Crystal record: Hf2ScMn3Ge3 (Amm2)

This crystal was modelled from ScMnGe (P-62m) by replacing 66.7% of the Sc by Hf in an ordered pattern.

How was it computed?
r2SCAN: meta-GGA DFT, gave the structure
PBEsol: plane-wave DFT, relaxed for itself
PET-OMat-S: machine-learned potential, relaxed for itself

Computing times, on virtual CPUs of a shared AMD EPYC server
Method | k-points | One run
r2SCAN | 6×6×9 | 3.3 min on 2 CPUs
PBEsol | 6×6×9 | 2.8 min on 1 CPU
PET-OMat-S | n/a | under 1 s on 1 CPU
PBEsol+DMFT (w2dynamics) | 10×6×6 | not given
One run is the wall time to compute the 9-atom cell from scratch, at fixed geometry with those k-points, plus any analysis of its bands, orbitals and charges, which differs between methods. DMFT's k-points and times are for primitive cells, which can have fewer atoms, and one run covers its bands and all the iterations of its loop.

r2SCAN tends to overstate a metal's moments. The formation energy's elemental references include antiferromagnetic fcc Mn. The spins were started parallel, and another order may lie lower.

What does the calculation predict?
Formation energy (eV/atom): r2SCAN gives −0.652, PBEsol gives −0.583, PET-OMat-S gives −0.556
Spin moment per atom (μB): r2SCAN gives 1.00, PBEsol gives 0.67
Volume per atom (Å³): r2SCAN gives 16.82, PBEsol gives 15.51, PET-OMat-S gives 16.09
Bulk modulus (GPa): PBEsol gives 114, PET-OMat-S gives 118

It has no band gap in r2SCAN. Dynamical mean-field theory (PBEsol+DMFT in w2dynamics; U = 6 eV and J = 0.76 eV on Mn d) describes the paramagnet at 600 K. Such results depend on U and J. The paramagnet is a bad metal, in which d electrons of Mn scatter too strongly to form quasiparticles, so it has no mass enhancement. It has unscreened d moments of up to 2.7 μB.

What is known of its stability?
At 0 K, r2SCAN finds no imaginary vibration at the zone centre. Its r2SCAN energy of mixing from ScMnGe and HfMnGe in the P-62m structure is +5 meV/atom.

Where are the atoms?
data_Hf2ScMn3Ge3
_symmetry_space_group_name_H-M 'Amm2'
_symmetry_Int_Tables_number 38
_cell_length_a 3.776
_cell_length_b 11.82
_cell_length_c 6.785
_cell_angle_alpha 90
_cell_angle_beta 90
_cell_angle_gamma 90
loop_
_atom_site_label
_atom_site_fract_x
_atom_site_fract_y
_atom_site_fract_z
Hf1 0 0.2051 0.2055
Sc1 0 0 0.5877
Mn1 0.5 0.3745 0.3767
Mn2 0.5 0 0.2483
Ge1 0 0 0.9996
Ge2 0.5 0.1673 0.5